Computed properties of Sc2AlN3 (P2/m)

The starting structure is that of ScN (Fm-3m), with 1/3 of the Sc replaced by Al in one ordered arrangement.

The geometry is from PBE (VASP, 520 eV cutoff) under symmetry constraints. Values from the machine-learned potential SevenNet-l3i5 and rSCAN (VASP) follow a separate relaxation.

Computing times, on virtual CPUs of a shared server
Method | k-points | One run
PBE (VASP) | 5×8×3 | 2 min on 1 CPU
rSCAN (VASP) | 5×8×3 | 91 s on 4 CPUs
HSE06 (VASP) | 3×5×2 | 5.1 min on 8 CPUs
SevenNet-l3i5 | n/a | under 1 s on 1 CPU
One run is the wall time to compute the 12-atom cell from scratch, at fixed geometry with those k-points, plus any analysis of its bands, orbitals and charges, which differs between methods.

{"space_group": "P2/m (No. 10)", "abc_angstrom": [5.4, 3.106, 7.606], "angles": [90, 90.33, 90], "sites": [["N", "2m", 0.66, 0, 0.1709], ["N", "1c", 0, 0, 0.5], ["N", "2n", 0.177, 0.5, 0.1774], ["N", "1h", 0.5, 0.5, 0.5], ["Al", "2m", 0.3353, 0, 0.331], ["Sc", "1a", 0, 0, 0], ["Sc", "1e", 0.5, 0.5, 0], ["Sc", "2n", 0.1705, 0.5, 0.6606]]}

Sc has 6 N at 2.16 to 2.27 Å; Al has 6 N at 2.12 to 2.23 Å.

Formation energy (eV/atom): PBE gives −1.566, SevenNet-l3i5 gives −1.595, rSCAN gives −1.856
Bulk modulus (GPa): PBE gives 206, SevenNet-l3i5 gives 200
Shear modulus (GPa): PBE gives 154, SevenNet-l3i5 gives 127

At 0 K, PBE finds no imaginary vibration at the zone centre, though SevenNet-l3i5 finds it unstable, with imaginary vibration at the zone centre (down to 85i cm⁻¹).